Computed properties of C2F6Br5SeTa (Cmc21)

This crystal was modelled from C2H6Cl5SeTa (Cmc21) by replacing Cl by Br, then replacing H by F.

Method
Structure relaxed by r2SCAN+D3(BJ) in our DFT code. Also run on that structure: the hybrid HSE06+D3(BJ) (VASP). Relaxed separately: rVV10 (our DFT code).

Computing times, on virtual CPUs of a shared AMD EPYC server
Method | k-points | One run
r2SCAN+D3(BJ) (our DFT code) | 3×3×2 | 73 s on 2 CPUs
r2SCAN+D3(BJ) (VASP) | 3×3×2 | not given
rVV10 (our DFT code) | 3×3×2 | 44 s on 2 CPUs
MS1 (VASP) | 3×3×2 | not given
r2SCAN+rVV10 (VASP) | 3×3×2 | not given
DSH (VASP) | 2×2×1 | not given
HSE06+D3(BJ) (VASP) | 2×2×1 | not given
One run is the wall time to compute the 30-atom cell from scratch, at fixed geometry with those k-points, plus any analysis of its bands, orbitals and charges, which differs between methods. One run of DSH (VASP) leaves out the run for its permittivity.

The formation energy's elemental references include the Br2 molecule and diamond-cubic C.

Structure
data_C2F6Br5SeTa
_symmetry_space_group_name_H-M 'Cmc21'
_symmetry_Int_Tables_number 36
_cell_length_a 8.505
_cell_length_b 14.138
_cell_length_c 11.755
_cell_angle_alpha 90
_cell_angle_beta 90
_cell_angle_gamma 90
loop_
_atom_site_label
_atom_site_fract_x
_atom_site_fract_y
_atom_site_fract_z
F1 0.1704 0.3718 0.0713
F2 0.1916 0.0708 0.433
F3 0.3423 0.0204 0.0319
C1 0.3279 0.0656 0.4876
Br1 0 0.0401 0.7312
Br2 0.2127 0.2755 0.3202
Br3 0 0.1617 0.0134
Br4 0 0.7194 0.1215
Se1 0 0.5897 0.3741
Ta1 0 0.1978 0.8076

Ta has 5 Br at 2.40 to 2.48 Å.

Properties
Method | Band gap (eV) | Formation energy (eV/atom) | Volume per atom (Å³) | Highest TO phonon at Γ (cm⁻¹)
r2SCAN+D3(BJ) | 2.44 | −1.399 | 23.56 | n/a
HSE06+D3(BJ) | 3.17 | n/a | n/a | n/a
rVV10 | 1.96 | −1.304 | 23.03 | 1124

In r2SCAN+D3(BJ) the gap is nearly direct; the valence edge is mainly Br p; the conduction edge is mainly Ta d. The hybrid DSH in the program VASP disagrees on the band gap, giving 4.78 eV.

Stability
At 0 K, rVV10 finds a vibration that is very soft or unstable.